Crystal record: Hf2Zr3C2N3 (I4/mmm)

The starting structure is that of ZrN (Fm-3m), with 2/5 of the Zr replaced by Hf and 2/5 of the N replaced by C in one ordered arrangement.

The geometry is from r2SCAN (our DFT code, 500 eV cutoff) under symmetry constraints. Values from PBEsol (our DFT code) and the machine-learned potential PET-OMat-S follow a separate relaxation.

Computing times, on virtual CPUs of a shared AMD EPYC server
Method | k-points | One run
r2SCAN (our DFT code) | 9×9×9 | 61 s on 1 CPU
r2SCAN (VASP) | 9×9×9 | not given
PBEsol (our DFT code) | 9×9×9 | 38 s on 1 CPU
r2SCAN+SOC (our DFT code) | 9×9×9 | 93 s on 2 CPUs
HSE06 (our DFT code) | 9×9×9 | 56 s on 12 CPUs
HSE12s (our DFT code) | 9×9×9 | 45 s on 12 CPUs
PET-OMat-S | n/a | under 1 s on 1 CPU
One run is the wall time to compute the 10-atom cell from scratch, at fixed geometry with those k-points, plus any analysis of its bands, orbitals and charges, which differs between methods.

The formation energy's elemental references include diamond-cubic C. The density of states is a broadened average over interpolated bands, and can be 20% or more from the value at the Fermi level itself.

Property | r2SCAN | PBEsol | PET-OMat-S
Formation energy (eV/atom) | −1.655 | −1.588 | −1.526
Volume per atom (Å³) | 12.24 | 11.98 | 12.30
Bulk modulus (GPa) | n/a | 263 | 237
Density of states at E_F (states/eV per atom) | 0.24 | 0.25 | n/a
Shear modulus (GPa) | n/a | 188 | 157
Debye temperature from elasticity (K) | n/a | 635 | 584
Highest phonon at Γ (cm⁻¹) | n/a | 590 | 558

It has no band gap in r2SCAN, and the states at the Fermi level are mainly Zr d and Hf d. It has none in HSE06 or HSE12s either.

At 0 K, PBEsol finds no imaginary vibration at the zone centre.

data_Hf2Zr3C2N3
_symmetry_space_group_name_H-M 'I4/mmm'
_symmetry_Int_Tables_number 139
_cell_length_a 3.259
_cell_length_b 3.259
_cell_length_c 23.058
_cell_angle_alpha 90
_cell_angle_beta 90
_cell_angle_gamma 90
loop_
_atom_site_label
_atom_site_fract_x
_atom_site_fract_y
_atom_site_fract_z
C1 0 0 0.1004
N1 0 0 0.3006
N2 0 0 0.5
Zr1 0 0 0.1995
Zr2 0 0 0
Hf1 0 0 0.4001